Relaxed structures: TaS2

Biaxial strain was applied to a sheet of TaS2 in its plane. Positive strain is tensile. Only the atoms relaxed in the strained cells.

A sheet of TaS2, relaxed in MS2 (GPAW):
3
Lattice="3.3201 0 0 -1.6601 2.8753 0 0 0 16.135" pbc="T T F"
S 1.66 0.958 6.509
Ta 0 0 8.067
S 1.66 0.958 9.624

A sheet of TaS2, -2% biaxial strain in its plane, relaxed in PBE (Quantum ESPRESSO):
3
Lattice="3.2723 0 0 -1.6362 2.8339 0 0 0 16.135" pbc="T T F"
S 1.636 0.945 6.482
Ta 0 0 8.067
S 1.636 0.945 9.651

A sheet of TaS2, -2% biaxial strain in its plane, relaxed in MS2 (GPAW):
3
Lattice="3.2537 0 0 -1.6269 2.8178 0 0 0 16.135" pbc="T T F"
S 1.627 0.939 6.488
Ta 0 0 8.067
S 1.627 0.939 9.645

A sheet of TaS2, -1% biaxial strain in its plane, relaxed in PBE (Quantum ESPRESSO):
3
Lattice="3.3057 0 0 -1.6529 2.8628 0 0 0 16.135" pbc="T T F"
S 1.653 0.954 6.493
Ta 0 0 8.067
S 1.653 0.954 9.641

A sheet of TaS2, -1% biaxial strain in its plane, relaxed in MS2 (GPAW):
3
Lattice="3.2869 0 0 -1.6435 2.8466 0 0 0 16.135" pbc="T T F"
S 1.643 0.949 6.498
Ta 0 0 8.067
S 1.643 0.949 9.635

A sheet of TaS2, +1% biaxial strain in its plane, relaxed in PBE (Quantum ESPRESSO):
3
Lattice="3.3725 0 0 -1.6863 2.9207 0 0 0 16.135" pbc="T T F"
S 1.686 0.974 6.513
Ta 0 0 8.067
S 1.686 0.974 9.62

A sheet of TaS2, +1% biaxial strain in its plane, relaxed in MS2 (GPAW):
3
Lattice="3.3533 0 0 -1.6767 2.9041 0 0 0 16.135" pbc="T T F"
S 1.677 0.968 6.519
Ta 0 0 8.067
S 1.677 0.968 9.614

A sheet of TaS2, +2% biaxial strain in its plane, relaxed in PBE (Quantum ESPRESSO):
3
Lattice="3.4059 0 0 -1.7029 2.9496 0 0 0 16.135" pbc="T T F"
S 1.703 0.983 6.523
Ta 0 0 8.067
S 1.703 0.983 9.61

A sheet of TaS2, +2% biaxial strain in its plane, relaxed in MS2 (GPAW):
3
Lattice="3.3865 0 0 -1.6933 2.9328 0 0 0 16.135" pbc="T T F"
S 1.693 0.978 6.529
Ta 0 0 8.067
S 1.693 0.978 9.604
